Relaxed structures: Ti6WIr5

One point defect at a time was put into Ti6WIr5: Ir vacancy (site 1 of 3); Ir vacancy (site 2 of 3); Ir vacancy (site 3 of 3). The perfect cell has 36 atoms. Its lattice was held, and the atoms relaxed.

A neutral Ir vacancy (site 1 of 3) in Ti6WIr5 (Cmmm), 36-atom cell, relaxed in r2SCAN (doubtful: the result may have an error that comes from the set-up or the analysis):
{"group": "C2/m", "cell": {"a": 12.909, "b": 12.917, "c": 7.757, "beta": 123.69}, "sites": [["Ir", "4g", 0, 0.1684, 0], ["Ir", "4h", 0, 0.3335, 0.5], ["Ir", "4i", 0.1665, 0.5, 0.4975], ["Ir", "8j", 0.1654, 0.3302, 0.9954], ["Ir", "8j", 0.1665, 0.1668, 0.5004], ["Ti", "4i", 0.0795, 0, 0.2565], ["Ti", "4i", 0.0843, 0.5, 0.7531], ["Ti", "4i", 0.2435, 0, 0.7469], ["Ti", "8j", 0.0816, 0.16, 0.7445], ["Ti", "8j", 0.082, 0.3335, 0.2451], ["Ti", "8j", 0.2487, 0.1669, 0.2473], ["W", "2b", 0, 0.5, 0], ["W", "4i", 0.1682, 0, 0.0072]]}

A neutral Ir vacancy (site 1 of 3) in Ti6WIr5 (Cmmm), 36-atom cell, relaxed in PBEsol (doubtful: the result may have an error that comes from the set-up or the analysis):
{"group": "C2/m", "cell": {"a": 12.856, "b": 12.858, "c": 7.695, "beta": 123.84}, "sites": [["Ir", "4g", 0, 0.1681, 0], ["Ir", "4h", 0, 0.3334, 0.5], ["Ir", "4i", 0.1664, 0.5, 0.4971], ["Ir", "8j", 0.1655, 0.3302, 0.9956], ["Ir", "8j", 0.1669, 0.1671, 0.5005], ["Ti", "4i", 0.0796, 0, 0.2566], ["Ti", "4i", 0.0844, 0.5, 0.7531], ["Ti", "4i", 0.2435, 0, 0.747], ["Ti", "8j", 0.0815, 0.1598, 0.7443], ["Ti", "8j", 0.0821, 0.3337, 0.2453], ["Ti", "8j", 0.2488, 0.1666, 0.2476], ["W", "2b", 0, 0.5, 0], ["W", "4i", 0.1682, 0, 0.0073]]}

A neutral Ir vacancy (site 2 of 3) in Ti6WIr5 (Cmmm), 36-atom cell, relaxed in r2SCAN (doubtful: the result may have an error that comes from the set-up or the analysis):
35
Lattice="4.3031 0 -6.4538 -6.4547 -6.4584 0 -6.4547 6.4584 0" pbc="T T T"
W -2.156 -0.007 -6.452
Ir -4.302 2.18 -6.376
Ir -2.144 4.266 -6.424
Ti -4.347 -4.304 -4.914
Ti -6.445 -2.206 -4.917
Ti -2.151 -2.163 -4.864
Ti -8.607 0.018 -4.862
Ti -4.303 -0.015 -4.855
Ti 0 0.053 -4.899
Ti -2.078 2.147 -4.894
Ti -6.484 2.151 -4.856
Ti -4.315 4.326 -4.831
Ir -6.461 -4.3 -3.22
Ir -2.152 -4.303 -3.227
Ir -8.606 -2.144 -3.227
Ir -4.295 -2.14 -3.222
Ir -0.009 -2.14 -3.232
Ir -10.759 -0.008 -3.208
Ir -6.453 -0.008 -3.246
Ir -2.152 0 -3.227
Ir -4.297 2.158 -3.233
Ti -4.273 -4.307 -1.598
Ti -2.152 -2.163 -1.59
Ti -6.443 -2.132 -1.623
Ti -8.606 0.018 -1.592
Ti 0 -0.015 -1.599
Ti -4.303 0.053 -1.554
Ti -2.225 2.147 -1.559
Ti -6.41 2.154 -1.539
Ti -4.313 4.252 -1.537
Ir -6.455 -4.278 -0.077
Ir -8.613 -2.193 -0.03
Ir -4.303 -2.181 0
W -10.758 -0.008 0
W -2.147 -0.007 -0.002

A neutral Ir vacancy (site 2 of 3) in Ti6WIr5 (Cmmm), 36-atom cell, relaxed in PBEsol (doubtful: the result may have an error that comes from the set-up or the analysis):
35
Lattice="4.2852 0 -6.391 -6.4279 -6.4289 0 -6.4279 6.4289 0" pbc="T T T"
W 2.146 -0.005 -6.389
Ir -4.283 2.168 -6.364
Ir -2.14 4.249 -6.387
Ti -6.425 -2.199 -4.866
Ti -2.066 2.139 -4.861
Ti -4.344 -4.288 -4.848
Ti -2.141 -2.135 -4.807
Ti -8.572 0 -4.813
Ti -4.282 -0.012 -4.818
Ti 0.002 0.058 -4.85
Ti -6.441 2.134 -4.813
Ti -4.288 4.308 -4.801
Ir -6.444 -4.28 -3.163
Ir -2.143 -4.284 -3.195
Ir -4.283 -2.126 -3.18
Ir -0.002 -2.126 -3.211
Ir -6.425 -0.013 -3.216
Ir -2.143 0.009 -3.195
Ir -4.269 2.149 -3.228
Ir -2.143 4.286 -3.195
Ir -4.288 6.416 -3.175
Ti -4.272 -4.295 -1.578
Ti -6.425 -2.121 -1.59
Ti -2.144 -2.135 -1.584
Ti -8.569 0 -1.578
Ti -0.003 -0.012 -1.573
Ti -4.287 0.058 -1.541
Ti -6.369 2.141 -1.543
Ti -2.22 2.139 -1.53
Ti -4.288 4.23 -1.525
Ir -6.43 -4.261 -0.027
Ir -8.573 -2.18 -0.004
Ir -4.285 -2.167 0
W -10.713 -0.013 0
W -6.431 -0.005 -0.002

A neutral Ir vacancy (site 3 of 3) in Ti6WIr5 (Cmmm), 36-atom cell, relaxed in r2SCAN (doubtful: the result may have an error that comes from the set-up or the analysis):
35
Lattice="4.3031 0 -6.4538 -6.4547 -6.4584 0 -6.4547 6.4584 0" pbc="T T T"
W -6.456 -0.002 -6.452
Ir 0.008 2.176 -6.448
Ti -2.147 -2.137 -4.874
Ti -8.607 -0.016 -4.881
Ti -4.298 0.007 -4.87
Ti -6.434 2.146 -4.864
Ti -4.307 4.3 -4.858
Ti -4.369 -4.312 -4.81
Ti -6.453 -2.202 -4.798
Ti -0.003 0.053 -4.813
Ti -2.104 2.156 -4.793
Ir -2.145 -4.303 -3.288
Ir -4.3 -6.454 -3.23
Ir 0 -2.152 -3.227
Ir -8.612 -2.15 -3.216
Ir -4.297 -2.15 -3.237
Ir -6.455 -0.001 -3.227
Ir -2.154 0.004 -3.224
Ir -4.31 2.155 -3.166
Ti -4.351 -4.303 -1.661
Ti -6.456 -2.202 -1.656
Ti -2.148 -2.158 -1.596
Ti -8.611 0.007 -1.583
Ti -4.302 -0.016 -1.573
Ti 0.003 0.053 -1.641
Ti -6.475 2.146 -1.589
Ti -2.086 2.147 -1.644
Ti -4.307 4.321 -1.58
Ir -6.462 -4.283 -0.006
Ir -8.606 -2.186 0
Ir -4.307 -2.179 0.001
W -6.454 -0.002 -0.002
W -2.152 0.001 0
Ir -8.606 2.187 0
Ir -6.451 4.28 -0.001

A neutral Ir vacancy (site 3 of 3) in Ti6WIr5 (Cmmm), 36-atom cell, relaxed in PBEsol (doubtful: the result may have an error that comes from the set-up or the analysis):
35
Lattice="4.2852 0 -6.391 -6.4279 -6.4289 0 -6.4279 6.4289 0" pbc="T T T"
Ir -2.155 -4.263 -6.371
Ir -0.006 -2.167 -6.38
W -6.43 -0.004 -6.388
Ti -4.359 -4.292 -4.755
Ti -6.426 -2.195 -4.755
Ti -2.144 -2.124 -4.816
Ti -8.571 -0.015 -4.829
Ti -4.282 -0.001 -4.825
Ti -0.003 0.058 -4.767
Ti -6.414 2.131 -4.811
Ti -2.084 2.142 -4.757
Ti -4.286 4.291 -4.814
Ir -2.139 -4.283 -3.229
Ir -4.277 -2.135 -3.196
Ir 0 -2.14 -3.195
Ir -10.707 0.003 -3.197
Ir -6.428 -0.006 -3.195
Ir -2.149 0.003 -3.194
Ir -4.289 2.146 -3.162
Ir -2.151 4.293 -3.195
Ti -4.344 -4.287 -1.634
Ti -6.43 -2.195 -1.636
Ti -2.142 -2.138 -1.577
Ti -8.574 -0.001 -1.566
Ti -4.284 -0.015 -1.562
Ti 0.003 0.058 -1.624
Ti -6.442 2.131 -1.58
Ti -2.069 2.137 -1.636
Ti -4.284 4.305 -1.575
Ir -8.57 -2.18 0
W -6.425 -0.004 -0.003
W -2.143 0.006 0
Ir -8.57 2.172 0
Ir -4.273 2.166 -0.02
Ir -6.422 4.262 -0.011
